Relaxed structures from a DFT study of interstitial As in ZnSe (F-43m)

They can include metastable forms and reference structures, such as a clean host or a free molecule. Learned potentials proposed many of the starting structures, and made any amorphous part.

A periodic cell (AsSe64Zn64, atomic moments summing to 0.5 μB), relaxed in r2SCAN:
129
Lattice="-11.333 0 11.333 0 11.333 11.333 -11.333 11.333 0" pbc="T T T"
Zn -5.648 5.64 0.017
Zn -0.112 0.123 0.11
Zn -2.836 0.025 2.835
Zn -5.658 2.858 2.822
Zn -8.485 5.652 2.852
Se -4.246 4.268 4.245
Se -7.082 7.103 4.239
Se -9.922 9.926 4.24
Se -12.751 12.766 4.247
Zn -5.561 0.114 5.56
Zn -8.471 2.941 5.615
Zn -0.022 5.637 5.645
Zn -5.65 5.713 5.647
Zn -2.824 2.857 5.657
Zn -11.337 5.694 5.661
Zn -8.5 8.52 5.658
Zn -11.338 11.343 5.661
Se -7.073 4.311 7.071
Se -9.921 7.107 7.077
Se -4.241 7.102 7.081
Se -12.758 9.926 7.077
Se -7.081 9.925 7.081
Se -9.918 12.749 7.081
Se -15.568 12.793 7.09
Se -12.756 15.577 7.083
Zn -8.502 0.618 8.5
Zn -11.38 2.942 8.523
Zn -5.618 2.941 8.469
Zn -14.149 5.655 8.513
Zn -8.5 5.714 8.499
Zn -2.856 5.65 8.483
Zn -11.341 8.52 8.499
Zn -5.659 8.52 8.499
Zn -14.171 11.338 8.496
Zn -8.5 11.341 8.499
Zn -11.336 14.167 8.499
Zn -8.501 16.995 8.498
Zn -11.407 19.732 8.503
Se -9.927 4.311 9.926
Se -12.759 7.103 9.917
Se -7.078 7.107 9.921
Se -15.604 9.915 9.893
Se -9.918 9.925 9.918
Se -4.241 9.926 9.922
Se -12.755 12.747 9.916
Se -7.082 12.75 9.918
Se -15.569 15.608 9.935
Se -9.918 15.574 9.917
Se -12.814 18.339 9.934
Se -18.321 12.965 10.005
Zn -14.177 2.86 11.34
Zn -11.351 5.713 11.349
Zn -5.663 5.694 11.336
Zn -14.179 8.521 11.33
Zn -8.5 8.52 11.34
Zn -17.017 11.323 11.314
Zn -11.336 11.34 11.335
Zn -5.662 11.343 11.338
Zn -14.173 14.16 11.335
Zn -8.501 14.167 11.334
Zn -11.345 16.976 11.342
Zn -14.161 19.836 11.336
Zn -8.525 2.941 11.377
Zn -8.508 19.735 11.401
Se -15.585 7.094 12.747
Se -18.439 9.916 12.727
Se -15.592 12.732 12.74
Se -12.754 4.269 12.753
Se -9.918 7.103 12.759
Se -12.752 9.92 12.751
Se -7.078 9.926 12.758
Se -9.916 12.748 12.754
Se -21.24 12.795 12.763
Se -4.248 12.767 12.751
Se -18.398 15.61 12.766
Se -12.762 15.559 12.76
Se -7.084 15.579 12.754
Se -9.936 18.34 12.81
Se -15.579 18.423 12.755
Se -12.796 21.26 12.796
Zn -8.515 5.654 14.148
Zn -11.342 2.858 14.174
Zn -14.168 5.692 14.165
Zn -17.002 8.521 14.153
Zn -11.332 8.521 14.177
Zn -19.837 11.338 14.161
Zn -14.167 11.34 14.165
Zn -8.498 11.339 14.171
Zn -16.997 14.16 14.159
Zn -11.337 14.161 14.17
Zn -14.167 17.001 14.165
Zn -16.998 19.837 14.172
Zn -11.337 19.836 14.159
Se -18.399 18.346 15.526
Se -15.541 21.259 15.541
Se -12.749 7.093 15.583
Se -15.582 9.92 15.58
Se -9.896 9.916 15.603
Se -18.417 12.747 15.577
Se -12.743 12.733 15.59
Se -7.09 12.793 15.566
Se -21.249 15.577 15.577
Se -15.573 15.56 15.571
Se -9.936 15.609 15.566
Se -12.755 18.423 15.578
Zn -19.825 19.741 16.935
Zn -14.156 8.521 17
Zn -16.997 11.34 16.996
Zn -11.318 11.324 17.013
Zn -19.833 14.166 16.997
Zn -14.162 14.161 16.995
Zn -16.991 16.977 16.988
Zn -14.172 19.837 16.995
Se -18.033 20.996 18.031
Se -10.009 12.966 18.32
Se -12.73 9.917 18.436
Se -15.578 12.748 18.416
Se -18.415 15.574 18.414
Se -12.767 15.611 18.396
Se -15.526 18.346 18.396
Se -21.28 18.358 18.386
Zn -14.163 11.339 19.835
Zn -16.999 14.167 19.831
Zn -16.936 19.742 19.818
As -19.867 21.001 19.857
Se -12.765 12.796 21.239
Se -15.578 15.579 21.247
Se -18.388 18.361 21.275
Se -21.675 20.962 21.67

A periodic cell (AsSe27Zn27, atomic moments summing to 0.6 μB), relaxed in r2SCAN:
55
Lattice="-8.4998 0 8.4998 0 8.4998 8.4998 -8.4998 8.4998 0" pbc="T T T"
Zn -5.596 8.429 2.858
Zn -0.351 3.038 3.082
Se -4.279 4.236 4.18
Se -7.095 7.041 4.19
Se -10.004 9.817 4.227
Zn -2.813 2.855 5.548
Zn -5.696 5.638 5.622
Zn -8.496 8.471 5.613
Zn -0.126 5.737 5.687
Zn -2.825 8.459 5.686
Se -12.605 9.838 6.858
Se -7.071 4.183 7.039
Se -9.886 7.006 7.022
Se -4.279 7.035 7.048
Se -7.102 9.892 7.021
Se -9.959 12.727 7.042
Zn -14.005 11.248 8.257
Zn -0.209 8.348 8.439
Zn -11.305 8.461 8.402
Zn -5.705 8.466 8.441
Zn -8.52 11.319 8.436
Zn -8.479 5.614 8.459
Zn -2.888 5.609 8.465
Zn -2.882 11.302 8.46
As -15.182 9.29 9.124
Se -12.723 7.035 9.836
Se -9.924 9.878 9.845
Se -12.756 12.676 9.836
Se -7.1 12.732 9.845
Se -9.98 4.248 9.86
Se -7.098 7.037 9.874
Se -4.299 9.884 9.866
Se -10.003 15.493 9.912
Se -15.275 10.683 10.946
Zn -5.713 5.578 11.27
Zn -11.367 5.661 11.283
Zn -8.521 8.478 11.276
Zn -2.923 8.454 11.275
Zn -11.342 11.29 11.28
Zn -5.706 11.321 11.277
Zn -8.512 14.121 11.286
Se -9.967 7.083 12.693
Se -7.094 9.871 12.692
Se -9.914 12.69 12.702
Se -12.771 15.485 12.672
Se -12.67 9.866 12.79
Se -15.648 12.896 12.881
Zn -5.661 8.442 14.069
Zn -14.186 11.331 14.107
Zn -8.497 11.29 14.121
Zn -11.33 14.124 14.108
Se -12.755 12.722 15.537
Se -15.603 15.534 15.476
Se -9.938 9.901 15.561
Zn -14.194 14.157 16.913

A periodic cell (AsSe27Zn27, atomic moments summing to 0.6 μB), relaxed in r2SCAN:
55
Lattice="-8.4998 0 8.4998 0 8.4998 8.4998 -8.4998 8.4998 0" pbc="T T T"
Se -6.935 7.014 4.041
Se -4.214 4.188 4.198
Se -9.893 9.871 4.206
Zn -8.328 8.439 5.415
Zn -5.627 5.646 5.582
Zn -0.03 5.647 5.618
Zn -11.296 11.3 5.628
Zn -5.72 11.277 5.668
As -9.531 6.566 6.356
Se -7.048 4.218 7.013
Se -4.247 7.055 7.029
Se -7.102 9.843 7.033
Se -12.793 9.931 7.035
Se -9.92 12.716 7.054
Se -9.594 7.824 8.262
Zn -5.688 2.843 8.459
Zn -8.412 5.585 8.544
Zn -2.842 5.654 8.457
Zn -5.678 8.452 8.468
Zn -8.542 11.265 8.46
Zn -2.84 11.289 8.474
Zn -5.742 14.134 8.459
Zn -11.684 8.741 8.774
Se -9.925 4.211 9.872
Se -12.84 7.009 9.913
Se -15.603 9.919 9.857
Se -4.245 9.857 9.882
Se -7.092 12.665 9.856
Se -12.78 12.751 9.876
Se -9.917 15.55 9.874
Se -6.965 7.017 9.993
Se -9.972 10.097 10.084
Zn -14.146 8.544 11.238
Zn -8.484 14.12 11.248
Zn -8.512 2.828 11.298
Zn -11.324 5.657 11.283
Zn -8.501 8.498 11.278
Zn -5.653 11.297 11.288
Zn -11.325 16.963 11.307
Zn -11.447 11.429 11.398
Zn -14.121 14.12 11.389
Se -9.924 7.069 12.694
Se -12.786 9.906 12.735
Se -7.078 9.894 12.717
Se -15.597 12.708 12.74
Se -9.917 12.724 12.682
Se -12.749 15.574 12.762
Zn -11.343 8.489 14.114
Zn -5.703 8.479 14.144
Zn -8.512 11.325 14.103
Zn -11.502 14.021 14.141
Se -9.925 9.902 15.529
Se -15.62 15.558 15.545
Se -12.822 12.669 15.6
Zn -8.526 8.495 16.958

A periodic cell (AsSe27Zn27, charge +2, atomic moments summing to 0.6 μB), relaxed in r2SCAN:
55
Lattice="-8.4998 0 8.4998 0 8.4998 8.4998 -8.4998 8.4998 0" pbc="T T T"
Zn -5.718 5.694 0.082
Zn -2.872 5.608 2.825
Zn -5.743 8.445 2.793
Zn -5.683 2.787 2.982
Zn -8.632 5.764 3.039
Se -9.974 9.933 4.196
Se -4.25 4.238 4.317
Se -7.096 7.09 4.326
Zn -8.7 8.431 5.551
Zn -5.712 5.627 5.716
Zn -2.83 8.45 5.704
Zn -11.397 11.241 5.663
Se -6.99 9.742 6.835
Se -7.135 4.216 7.096
Se -9.994 7.044 7.066
Se -4.265 7.044 7.102
Se -12.812 9.875 7.081
Se -9.922 12.668 7.125
As -7.324 12.074 7.159
Zn -5.718 2.813 8.486
Zn -8.551 5.65 8.469
Zn -11.418 8.458 8.45
Zn -0.05 8.476 8.497
Zn -2.891 11.291 8.493
Zn -2.893 5.726 8.6
Zn -5.624 8.474 8.564
Zn -8.861 11.631 9.157
Se -9.985 4.225 9.864
Se -12.767 7.043 9.931
Se -7.14 7.094 9.858
Se -15.613 9.861 9.885
Se -4.323 9.942 9.947
Se -12.762 12.699 9.888
Se -10.002 9.785 9.981
Se -9.946 15.585 9.968
Se -7.102 12.86 10.231
Zn -8.561 2.797 11.216
Zn -5.662 5.717 11.204
Zn -2.916 8.507 11.329
Zn -11.372 11.322 11.341
Zn -8.489 8.46 11.379
Se -15.595 12.747 12.543
Se -9.969 7.038 12.727
Se -12.693 9.771 12.65
Se -12.819 15.565 12.727
Se -7.146 9.876 12.808
Se -10.009 12.711 12.814
Zn -14.024 11.333 13.786
Zn -8.461 5.718 14.018
Zn -5.715 8.461 14.17
Zn -8.561 11.315 14.207
Zn -11.439 14.172 14.151
Se -9.966 9.874 15.603
Se -12.866 12.674 15.571
Se -15.632 15.525 15.594

A periodic cell (AsSe27Zn27, charge +1), relaxed in r2SCAN:
55
Lattice="-8.4998 0 8.4998 0 8.4998 8.4998 -8.4998 8.4998 0" pbc="T T T"
Zn -2.776 2.773 0.039
Zn -5.574 3.015 2.709
Zn -8.479 5.705 2.84
Zn -8.509 11.248 2.809
Zn -11.325 8.519 2.854
Se -4.206 4.297 4.249
Se -7.062 7.092 4.257
Se -9.923 9.883 4.281
Zn -5.731 1.143 5.631
Zn -2.767 2.916 5.639
Zn -8.575 13.996 5.624
Zn -5.647 5.707 5.67
Zn -8.481 8.497 5.683
Zn -5.657 11.279 5.67
Zn -8.616 3.028 5.753
Zn -11.279 5.601 5.809
Se -7.069 4.308 7.119
Se -9.895 7.087 7.119
Se -4.227 7.091 7.096
Se -7.066 9.888 7.108
Se -9.921 12.716 7.145
Se -12.616 10.12 7.21
Zn -14.013 5.585 8.545
Zn -2.829 5.696 8.508
Zn -16.98 8.506 8.516
Zn -11.3 8.49 8.525
Zn -5.655 8.492 8.51
Zn -8.477 11.312 8.52
Zn -5.686 2.925 8.566
Zn -8.488 5.705 8.555
Se -9.883 4.221 9.929
Se -12.703 7.077 9.919
Se -15.539 9.88 9.901
Se -9.893 9.899 9.938
Se -12.691 12.728 9.924
Se -7.089 12.812 9.865
Se -9.905 15.601 9.931
Se -7.039 7.077 9.96
Se -4.247 9.896 9.952
Zn -11.269 5.687 11.325
Zn -14.134 8.493 11.34
Zn -14.196 14.022 11.284
Zn -8.459 8.502 11.375
Zn -11.309 11.316 11.355
Se -7.321 10.405 12.511
Se -15.591 12.623 12.738
Se -9.958 12.825 12.736
Se -12.629 15.322 12.701
Se -9.876 7.065 12.779
Se -12.715 9.886 12.756
As -6.349 7.509 13.512
Zn -11.312 8.491 14.172
Se -9.867 9.892 15.579
Se -12.707 12.643 15.613
Se -15.659 15.294 15.708

A periodic cell (AsSe27Zn27, charge +3), relaxed in HSE06:
55
Lattice="-8.4998 0 8.4998 0 8.4998 8.4998 -8.4998 8.4998 0" pbc="T T T"
Zn -5.575 2.799 2.929
Zn -2.955 0.148 2.952
Zn -8.476 5.67 3.01
Se -4.255 4.345 4.245
Se -7.081 7.173 4.242
Se -9.896 9.956 4.251
Zn -5.556 0.145 5.551
Zn -2.942 2.796 5.56
Zn -8.407 2.964 5.644
Zn -11.303 5.722 5.696
Zn -5.676 5.769 5.657
Zn -8.507 8.539 5.691
Se -7.078 4.366 7.077
Se -9.916 7.136 7.085
Se -4.256 7.164 7.071
Se -7.068 9.944 7.065
Se -12.75 9.955 7.105
Se -9.934 12.768 7.067
Zn -5.625 2.987 8.408
As -8.462 0.172 8.527
Zn -13.987 5.665 8.52
Zn -3.022 5.664 8.463
Zn -8.502 5.762 8.501
Zn -11.31 8.539 8.495
Zn -5.697 8.537 8.499
Zn -8.505 11.22 8.495
Zn -8.506 14.18 8.492
Zn -11.36 2.965 8.596
Se -9.925 4.364 9.924
Se -7.082 7.136 9.917
Se -12.76 7.17 9.918
Se -9.934 9.944 9.932
Se -4.257 9.951 9.896
Se -15.573 10.133 9.926
Se -7.075 12.771 9.925
Se -12.77 12.763 9.954
Se -10.006 15.511 9.987
Zn -5.694 5.727 11.306
Zn -11.344 5.768 11.324
Zn -8.502 8.535 11.304
Zn -14.167 8.569 11.332
Zn -11.329 11.364 11.338
Zn -8.592 2.985 11.373
Se -9.929 7.161 12.745
Se -7.108 9.95 12.745
Se -15.546 12.76 12.728
Se -12.74 9.956 12.758
Se -9.938 12.757 12.784
Se -12.749 15.576 12.755
Zn -8.536 5.659 13.977
Zn -11.327 8.548 14.172
Zn -14.161 11.363 14.169
Se -15.505 15.495 15.487
Se -9.891 10.07 15.616
Se -12.713 12.754 15.558

A periodic cell (AsSe27Zn27, charge +2, net moment 1 μB), relaxed in HSE06:
55
Lattice="-8.4998 0 8.4998 0 8.4998 8.4998 -8.4998 8.4998 0" pbc="T T T"
Zn -2.896 2.913 0.019
As -7.441 7.656 0.714
Zn -5.665 2.913 2.817
Zn -0.086 2.859 2.86
Zn -8.466 5.629 2.89
Zn -3.029 0.111 2.968
Se -4.229 4.283 4.239
Se -7.086 7.123 4.223
Se -9.927 9.911 4.252
Zn -5.551 0.191 5.574
Zn -8.411 2.911 5.604
Zn -2.78 2.914 5.647
Zn -11.309 5.714 5.641
Zn -5.669 5.695 5.624
Zn -2.91 8.474 5.591
Zn -0.025 5.672 5.65
Zn -8.5 8.517 5.672
Zn -5.713 11.332 5.653
Se -7.077 4.292 7.064
Se -9.905 7.09 7.063
Se -4.285 7.104 7.071
Se -7.099 9.931 7.072
Se -12.651 9.954 7.064
Se -9.898 12.804 7.113
Zn -5.602 2.883 8.355
Zn -3 5.571 8.447
Zn -13.96 5.556 8.517
Zn -8.497 5.705 8.484
Zn -11.27 8.52 8.489
Zn -5.701 8.528 8.49
Zn -8.492 11.348 8.49
Zn -1.175 8.507 8.555
Se -9.898 4.253 9.886
Se -12.67 7.092 9.916
Se -7.097 7.105 9.898
Se -15.455 9.93 9.881
Se -9.894 9.942 9.907
Se -4.289 9.956 9.898
Se -12.829 12.704 9.935
Se -7.079 12.799 9.873
Se -10.288 15.402 10.164
Zn -5.727 5.685 11.3
Zn -8.491 8.53 11.308
Zn -11.313 11.351 11.292
Zn -11.273 5.67 11.35
Zn -14.031 8.489 11.413
Se -12.732 9.981 12.746
Se -7.073 9.961 12.702
Se -15.611 12.742 12.732
Se -9.93 12.744 12.747
Se -9.885 7.118 12.756
Se -12.831 15.554 12.771
Se -10.069 10.061 15.427
Se -12.713 12.723 15.489
Se -15.31 15.567 15.476

A periodic cell (AsSe27Zn27, charge +1), relaxed in HSE06:
55
Lattice="-8.4998 0 8.4998 0 8.4998 8.4998 -8.4998 8.4998 0" pbc="T T T"
Zn -2.912 2.913 0.052
As -7.545 7.662 0.571
Zn -0.04 2.796 2.805
Zn -5.689 2.927 2.835
Zn -8.498 5.729 2.798
Zn -3.041 0.125 2.991
Se -7.087 7.117 4.224
Se -4.228 4.292 4.251
Se -9.924 9.927 4.261
Zn -5.538 0.209 5.58
Zn -8.466 2.897 5.629
Zn -11.311 5.687 5.641
Zn -5.689 5.693 5.632
Zn -2.925 8.487 5.591
Zn -5.693 11.329 5.649
Zn -2.757 2.946 5.665
Zn -8.495 8.512 5.665
Se -7.083 4.273 7.068
Se -9.903 7.085 7.062
Se -4.291 7.095 7.075
Se -7.099 9.932 7.075
Se -12.631 9.972 7.071
Se -9.874 12.848 7.121
Zn -5.629 2.85 8.383
Zn -1.138 8.444 8.443
Zn -13.956 5.574 8.538
Zn -2.993 5.589 8.486
Zn -8.5 5.69 8.488
Zn -11.267 8.514 8.499
Zn -5.7 8.527 8.498
Zn -8.482 11.363 8.495
Se -9.892 4.243 9.907
Se -12.638 7.078 9.929
Se -7.098 7.096 9.908
Se -15.431 9.899 9.892
Se -9.886 9.949 9.911
Se -4.315 9.965 9.926
Se -12.835 12.685 9.929
Se -7.077 12.803 9.883
Se -10.371 15.443 10.194
Zn -5.716 5.668 11.311
Zn -8.491 8.53 11.322
Zn -11.311 11.36 11.315
Zn -11.252 5.676 11.366
Zn -14.053 8.468 11.372
Se -12.746 9.961 12.725
Se -7.084 9.97 12.725
Se -15.614 12.714 12.717
Se -9.905 12.767 12.726
Se -9.872 7.115 12.785
Se -12.834 15.551 12.79
Zn -16.943 14.207 14.165
Se -10.15 10.1 15.424
Se -15.182 15.509 15.406
Se -12.709 12.709 15.508

A periodic cell (AsSe27Zn27, net moment 1 μB), relaxed in HSE06:
55
Lattice="-8.4998 0 8.4998 0 8.4998 8.4998 -8.4998 8.4998 0" pbc="T T T"
Zn -0.193 0.291 0.224
Zn -5.625 2.838 2.813
Zn -0.01 2.791 2.779
Zn -2.881 0.028 2.861
Se -4.216 4.247 4.224
Se -7.067 7.06 4.215
Se -9.907 9.9 4.224
Zn -5.547 0.29 5.608
Zn -8.476 2.869 5.643
Zn -2.781 2.857 5.626
Zn -5.634 5.674 5.631
Zn -8.486 8.486 5.629
Se -9.9 7.055 7.04
Se -7.056 4.26 7.055
Se -4.214 7.057 7.067
Se -7.056 9.869 7.052
Se -12.649 9.996 7.106
Se -9.886 12.698 7.053
Se -7.904 15.214 7.951
Zn -5.631 2.889 8.473
Zn -8.485 5.669 8.475
Zn -11.298 8.469 8.466
Zn -5.638 8.482 8.478
Zn -8.47 11.294 8.471
Zn -5.598 14.058 8.508
Zn -11.284 14.154 8.476
Se -9.898 4.234 9.885
Se -12.727 7.051 9.872
Se -7.048 7.052 9.892
Se -9.874 9.86 9.892
Se -4.239 9.911 9.894
Se -15.499 9.957 9.923
Se -12.689 12.722 9.899
Se -7.062 12.674 9.926
Se -10.022 15.574 10.025
Zn -11.302 5.665 11.305
Zn -14.139 8.458 11.306
Zn -8.454 8.463 11.315
Zn -11.296 11.281 11.301
Zn -14.132 14.123 11.292
Zn -8.488 14.147 11.3
Se -15.534 12.603 12.629
Se -9.859 7.037 12.737
Se -12.698 9.849 12.716
Se -7.084 9.965 12.693
Se -9.904 12.718 12.713
Se -12.71 15.541 12.684
Zn -16.957 14.014 14.04
Zn -11.291 8.45 14.149
Zn -14.132 11.27 14.119
Zn -11.317 14.143 14.118
As -14.792 15.164 14.736
Se -9.928 9.952 15.534
Se -12.695 12.661 15.535
Zn -11.32 11.325 16.989

A periodic cell (AsSe27Zn27, charge -1), relaxed in HSE06:
55
Lattice="-8.4998 0 8.4998 0 8.4998 8.4998 -8.4998 8.4998 0" pbc="T T T"
Zn -0.234 0.331 0.227
Zn -8.494 11.277 2.788
Zn -2.981 0.011 2.982
Se -4.209 4.227 4.213
Se -7.057 7.053 4.196
Se -9.909 9.89 4.235
Zn -8.475 2.903 5.608
Zn -5.611 5.678 5.614
Zn -8.479 8.467 5.623
Zn -11.27 11.348 5.641
Zn -5.692 0.259 5.694
Se -7.043 4.272 7.045
Se -9.902 7.038 7.034
Se -7.038 9.849 7.04
Se -9.855 12.702 7.015
Se -4.192 7.054 7.062
Se -12.67 9.984 7.089
Se -8.126 15.217 8.121
Zn -8.445 11.315 8.445
Zn -5.611 2.902 8.476
Zn -8.479 5.668 8.478
Zn -11.302 8.474 8.457
Zn -5.623 8.467 8.48
Zn -2.787 11.28 8.496
Zn -11.202 14.18 8.465
Se -9.885 4.218 9.889
Se -12.702 7.038 9.862
Se -7.032 7.037 9.904
Se -9.864 9.876 9.868
Se -4.231 9.89 9.911
Se -15.495 9.967 9.905
Se -12.669 12.747 9.881
Se -7.005 12.699 9.854
Se -10.128 15.599 10.134
Zn -8.456 14.178 11.199
Zn -11.3 5.659 11.301
Zn -14.137 8.446 11.265
Zn -8.455 8.473 11.304
Zn -11.288 11.294 11.288
Zn -5.636 11.348 11.272
Zn -14.123 14.098 11.328
Se -15.525 12.575 12.638
Se -9.859 7.038 12.705
Se -12.68 9.823 12.682
Se -7.085 9.984 12.672
Se -9.877 12.747 12.666
Se -12.798 15.524 12.801
Zn -16.881 14.116 14.045
Zn -11.265 8.446 14.137
Zn -14.101 11.247 14.101
Zn -11.324 14.099 14.118
As -14.92 15.187 14.923
Se -9.906 9.972 15.494
Se -12.63 12.573 15.521
Zn -14.037 14.113 16.877

A periodic cell (AsSe27Zn27, charge -3), relaxed in HSE06:
55
Lattice="-8.4998 0 8.4998 0 8.4998 8.4998 -8.4998 8.4998 0" pbc="T T T"
Zn -2.845 2.849 0.042
Zn -5.718 5.713 0.082
Zn -2.819 0.06 2.823
Zn -0.044 2.845 2.845
Zn -8.413 5.712 2.786
Zn -5.705 8.424 2.797
Se -4.25 4.265 4.251
Se -7.101 7.094 4.266
Se -9.913 9.912 4.26
Zn -5.682 0.065 5.682
Zn -2.832 2.841 5.671
Zn -8.463 2.854 5.651
Zn -5.68 5.692 5.686
Zn -0.078 5.703 5.708
Zn -2.812 8.439 5.689
Zn -8.525 8.489 5.694
Se -9.952 7.029 7.049
Se -7.096 4.251 7.096
Se -4.255 7.095 7.105
Se -12.742 9.912 7.09
Se -7.087 9.889 7.095
Se -9.908 12.734 7.096
Zn -2.79 5.704 8.428
Zn -8.508 0.064 8.491
Zn -5.662 2.843 8.457
Zn -8.494 5.708 8.508
Zn -11.306 8.49 8.477
Zn -5.695 8.48 8.533
Zn -8.501 11.311 8.501
Se -12.693 12.762 9.601
Se -9.903 4.25 9.907
Se -12.738 7.095 9.898
Se -15.58 9.938 9.923
Se -9.908 9.892 9.917
Se -4.254 9.909 9.913
Se -7.092 12.73 9.906
Se -9.897 15.615 9.9
Se -7.029 7.015 9.976
Zn -11.318 5.691 11.317
Zn -8.471 8.483 11.308
Zn -5.67 11.337 11.327
Zn -11.364 11.353 11.356
Zn -14.05 14.053 11.453
Se -9.899 7.094 12.743
Se -12.763 9.519 12.737
Se -7.088 9.913 12.745
Se -9.593 12.781 12.682
As -12.731 12.606 12.775
Se -15.897 12.761 12.813
Se -12.746 15.868 12.759
Zn -14.14 11.346 14.145
Zn -11.43 14.073 14.078
Se -9.933 9.947 15.567
Se -15.603 15.614 15.599
Se -12.816 12.775 15.916

A periodic cell (AsSe27Zn27, charge -2, net moment 1 μB), relaxed in HSE06:
55
Lattice="-8.4998 0 8.4998 0 8.4998 8.4998 -8.4998 8.4998 0" pbc="T T T"
Zn -5.732 5.691 0.046
Zn -2.791 0.117 2.789
Zn -0.019 2.843 2.844
Zn -8.438 5.69 2.767
Zn -5.7 8.405 2.8
Se -4.252 4.242 4.25
Se -7.102 7.06 4.258
Se -9.89 9.924 4.264
Zn -8.49 2.85 5.647
Zn -5.711 0.117 5.712
Zn -5.677 5.664 5.678
Zn -0.055 5.672 5.715
Zn -2.82 8.417 5.685
Zn -8.513 8.483 5.679
Zn -11.333 11.328 5.671
Se -7.089 4.231 7.095
Se -9.927 7.043 7.073
Se -4.253 7.056 7.108
Se -12.74 9.927 7.117
Se -7.085 9.871 7.092
Se -9.913 12.722 7.098
Zn -8.512 0.055 8.489
Zn -5.655 2.844 8.496
Zn -8.49 5.672 8.512
Zn -11.321 8.483 8.488
Zn -5.684 8.47 8.523
Zn -8.502 11.297 8.501
Zn -2.856 11.349 8.5
Zn -11.289 14.171 8.464
Se -12.675 12.731 9.719
Se -9.914 4.231 9.905
Se -12.746 7.058 9.894
Se -15.576 9.922 9.929
Se -9.909 9.871 9.92
Se -4.26 9.923 9.885
Se -7.088 12.722 9.902
Se -9.905 15.612 9.9
Se -7.04 7.02 9.963
Zn -11.326 5.664 11.321
Zn -8.479 8.47 11.32
Zn -5.673 11.325 11.326
Zn -11.366 11.293 11.387
Zn -14.056 14.197 11.467
Se -9.902 7.06 12.747
Se -12.763 9.594 12.738
Se -7.112 9.922 12.74
Se -9.668 12.747 12.651
Se -15.807 12.728 12.83
As -12.707 12.779 12.796
Se -12.745 15.994 12.756
Zn -14.13 11.292 14.121
Zn -11.401 14.246 14.08
Se -9.941 9.934 15.557
Se -15.607 15.612 15.591
Se -12.848 12.746 15.811

A periodic cell (AsSe27Zn27, charge +3), relaxed in DD-RSH-CAM:
55
Lattice="-8.4998 0 8.4998 0 8.4998 8.4998 -8.4998 8.4998 0" pbc="T T T"
Zn -2.859 2.963 0.104
Zn -2.948 0.136 2.944
Zn -5.585 2.807 2.919
Zn -8.478 5.664 3.022
Se -4.257 4.341 4.245
Se -7.08 7.179 4.24
Se -9.901 9.954 4.253
Zn -5.56 0.133 5.556
Zn -2.933 2.805 5.569
Zn -8.4 2.963 5.644
Zn -11.304 5.722 5.695
Zn -5.67 5.773 5.651
Zn -8.507 8.54 5.691
Se -7.073 4.376 7.072
Se -9.918 7.138 7.084
Se -4.257 7.17 7.071
Se -7.065 9.944 7.062
Se -12.749 9.954 7.1
Se -9.93 12.772 7.071
Zn -5.622 2.989 8.399
As -8.461 0.183 8.537
Zn -13.974 5.658 8.518
Zn -3.036 5.657 8.463
Zn -8.502 5.762 8.5
Zn -11.311 8.54 8.494
Zn -5.697 8.537 8.502
Zn -8.505 11.213 8.496
Zn -8.507 14.188 8.491
Se -9.929 4.376 9.928
Se -7.082 7.135 9.918
Se -12.762 7.176 9.919
Se -9.937 9.943 9.935
Se -4.259 9.951 9.898
Se -15.572 10.142 9.925
Se -7.079 12.777 9.92
Se -12.776 12.756 9.96
Se -10.02 15.506 9.995
Zn -5.692 5.727 11.308
Zn -11.352 5.773 11.331
Zn -8.499 8.536 11.304
Zn -14.166 8.574 11.333
Zn -11.331 11.36 11.341
Zn -8.602 2.985 11.376
Se -9.929 7.168 12.743
Se -7.105 9.95 12.745
Se -15.54 12.752 12.72
Se -12.738 9.957 12.76
Se -9.944 12.749 12.79
Se -12.747 15.574 12.754
Zn -8.537 5.651 13.962
Zn -11.326 8.549 14.173
Zn -14.159 11.359 14.167
Se -15.496 15.491 15.473
Se -9.885 10.067 15.621
Se -12.705 12.744 15.553

A periodic cell (AsSe27Zn27, charge +2, net moment 1 μB), relaxed in DD-RSH-CAM:
55
Lattice="-8.4998 0 8.4998 0 8.4998 8.4998 -8.4998 8.4998 0" pbc="T T T"
As -7.436 7.643 0.726
Zn -5.659 2.908 2.81
Zn -0.087 2.855 2.859
Zn -8.458 5.625 2.891
Zn -3.04 0.101 2.98
Se -4.229 4.284 4.237
Se -7.082 7.128 4.226
Se -9.928 9.906 4.248
Zn -5.556 0.204 5.585
Zn -8.409 2.905 5.609
Zn -2.766 2.923 5.64
Zn -11.311 5.714 5.636
Zn -5.661 5.7 5.628
Zn -2.905 8.489 5.585
Zn -5.716 11.334 5.649
Zn -0.024 5.671 5.653
Zn -8.501 8.516 5.675
Se -7.074 4.295 7.059
Se -9.907 7.086 7.063
Se -4.268 7.114 7.072
Se -7.094 9.931 7.071
Se -12.633 9.965 7.057
Se -9.896 12.812 7.12
Zn -5.606 2.873 8.343
Zn -11.389 2.918 8.501
Zn -13.956 5.559 8.515
Zn -3.009 5.561 8.457
Zn -8.495 5.701 8.483
Zn -11.269 8.519 8.488
Zn -5.695 8.527 8.49
Zn -8.492 11.343 8.488
Zn -1.202 8.505 8.568
Se -9.897 4.251 9.88
Se -12.661 7.089 9.92
Se -7.097 7.107 9.898
Se -15.486 9.925 9.861
Se -9.896 9.943 9.909
Se -4.272 9.957 9.887
Se -12.845 12.688 9.938
Se -7.074 12.797 9.865
Se -10.296 15.387 10.183
Zn -5.73 5.681 11.301
Zn -8.49 8.53 11.31
Zn -11.312 11.353 11.294
Zn -11.26 5.666 11.356
Zn -14.033 8.493 11.404
Se -12.743 9.983 12.736
Se -7.072 9.964 12.7
Se -15.616 12.744 12.731
Se -9.921 12.747 12.746
Se -9.88 7.125 12.762
Se -12.852 15.552 12.787
Se -10.049 10.059 15.426
Se -12.723 12.731 15.484
Se -15.328 15.581 15.487
